Relaxed structures: Fe

The outermost plane of Fe on both faces of a (111) film of Fe was replaced by V, Mn or Mo. The film has 15 atoms in its cell. They relaxed, at the in-plane lattice that an earlier step gave it.

A (111) film of Fe, about 12 Å thick, spin-polarized, relaxed in PBEsol (VASP):
15
Lattice="3.9471 0 0 -1.9735 3.4183 0 0 0 24.2659" pbc="T T F"
Fe 1.974 1.139 6.621
Fe 0 2.279 7.37
Fe 0 0 8.03
Fe 1.974 1.139 8.928
Fe 0 2.279 9.728
Fe 0 0 10.53
Fe 1.974 1.139 11.33
Fe 0 2.279 12.133
Fe 0 0 12.936
Fe 1.974 1.139 13.735
Fe 0 2.279 14.538
Fe 0 0 15.338
Fe 1.974 1.139 16.236
Fe 0 2.279 16.896
Fe 0 0 17.645

A (111) film of Fe, about 12 Å thick, with V for the outermost Fe, spin-polarized, relaxed in PBEsol (VASP) (doubtful):
15
Lattice="3.9471 0 0 -1.9735 3.4183 0 0 0 24.1026" pbc="T T F"
V 1.974 1.139 6.522
Fe 0 2.279 7.267
Fe 0 0 7.935
Fe 1.974 1.139 8.778
Fe 0 2.279 9.637
Fe 0 0 10.421
Fe 1.974 1.139 11.242
Fe 0 2.279 12.051
Fe 0 0 12.86
Fe 1.974 1.139 13.681
Fe 0 2.279 14.465
Fe 0 0 15.325
Fe 1.974 1.139 16.168
Fe 0 2.279 16.835
V 0 0 17.581

A (111) film of Fe, about 12 Å thick, with Mn for the outermost Fe, spin-polarized, relaxed in PBEsol (VASP):
15
Lattice="3.9471 0 0 -1.9735 3.4183 0 0 0 24.1026" pbc="T T F"
Mn 1.974 1.139 6.466
Fe 0 2.279 7.375
Fe 0 0 7.926
Fe 1.974 1.139 8.884
Fe 0 2.279 9.648
Fe 0 0 10.447
Fe 1.974 1.139 11.242
Fe 0 2.279 12.051
Fe 0 0 12.86
Fe 1.974 1.139 13.655
Fe 0 2.279 14.455
Fe 0 0 15.219
Fe 1.974 1.139 16.177
Fe 0 2.279 16.728
Mn 0 0 17.637

A (111) film of Fe, about 12 Å thick, with Mo for the outermost Fe, spin-polarized, relaxed in PBEsol (VASP) (doubtful):
15
Lattice="3.9471 0 0 -1.9735 3.4183 0 0 0 24.1026" pbc="T T F"
Mo 1.974 1.139 6.456
Fe 0 2.279 7.233
Fe 0 0 7.949
Fe 1.974 1.139 8.784
Fe 0 2.279 9.634
Fe 0 0 10.412
Fe 1.974 1.139 11.244
Fe 0 2.279 12.051
Fe 0 0 12.859
Fe 1.974 1.139 13.69
Fe 0 2.279 14.469
Fe 0 0 15.318
Fe 1.974 1.139 16.153
Fe 0 2.279 16.87
Mo 0 0 17.647
